Relaxed structures: V8Zn

A uniaxial stress strained V8Zn along [100]. Positive strain is tensile. The atoms and the rest of the lattice relaxed, so that the only stress is the imposed one.

V8Zn (I4/mmm), -0.5% uniaxial strain along [100], relaxed in r2SCAN (VASP):
{"group": "Immm", "cell": {"a": 3.085, "b": 8.789, "c": 8.884}, "sites": [["V", "4g", 0, 0.3326, 0], ["V", "4i", 0, 0, 0.3345], ["V", "8l", 0, 0.3291, 0.3297], ["Zn", "2a", 0, 0, 0]]}

V8Zn (I4/mmm), -0.5% uniaxial strain along [100], relaxed in PBEsol (VASP):
{"group": "Immm", "cell": {"a": 3.045, "b": 8.74, "c": 8.823}, "sites": [["V", "4g", 0, 0.3325, 0], ["V", "4i", 0, 0, 0.3343], ["V", "8l", 0, 0.3292, 0.3294], ["Zn", "2a", 0, 0, 0]]}

V8Zn (I4/mmm), +0.5% uniaxial strain along [100], relaxed in r2SCAN (VASP):
{"group": "Immm", "cell": {"a": 3.087, "b": 8.787, "c": 8.878}, "sites": [["V", "4g", 0, 0.3326, 0], ["V", "4i", 0, 0, 0.3344], ["V", "8l", 0, 0.3291, 0.3298], ["Zn", "2a", 0, 0, 0]]}

V8Zn (I4/mmm), +0.5% uniaxial strain along [100], relaxed in PBEsol (VASP):
{"group": "Immm", "cell": {"a": 3.044, "b": 8.742, "c": 8.828}, "sites": [["V", "4g", 0, 0.3325, 0], ["V", "4i", 0, 0, 0.3343], ["V", "8l", 0, 0.3292, 0.3294], ["Zn", "2a", 0, 0, 0]]}

V8Zn (I4/mmm), +1% uniaxial strain along [100], relaxed in r2SCAN (VASP):
{"group": "Immm", "cell": {"a": 3.085, "b": 8.752, "c": 8.922}, "sites": [["V", "4g", 0, 0.332, 0], ["V", "4i", 0, 0, 0.3352], ["V", "8l", 0, 0.3289, 0.3299], ["Zn", "2a", 0, 0, 0]]}

V8Zn (I4/mmm), +1% uniaxial strain along [100], relaxed in PBEsol (VASP):
{"group": "Immm", "cell": {"a": 3.042, "b": 8.708, "c": 8.872}, "sites": [["V", "4g", 0, 0.3319, 0], ["V", "4i", 0, 0, 0.3352], ["V", "8l", 0, 0.3291, 0.3294], ["Zn", "2a", 0, 0, 0]]}

V8Zn (I4/mmm), +1% uniaxial strain along [100], other dimensions held, relaxed in r2SCAN (VASP):
{"group": "Immm", "cell": {"a": 3.086, "b": 8.833, "c": 8.922}, "sites": [["V", "4g", 0, 0.3329, 0], ["V", "4i", 0, 0, 0.3347], ["V", "8l", 0, 0.3288, 0.3294], ["Zn", "2a", 0, 0, 0]]}

V8Zn (I4/mmm), +1% uniaxial strain along [100], other dimensions held, relaxed in PBEsol (VASP):
{"group": "Immm", "cell": {"a": 3.044, "b": 8.784, "c": 8.872}, "sites": [["V", "4g", 0, 0.3327, 0], ["V", "4i", 0, 0, 0.3347], ["V", "8l", 0, 0.3289, 0.3291], ["Zn", "2a", 0, 0, 0]]}
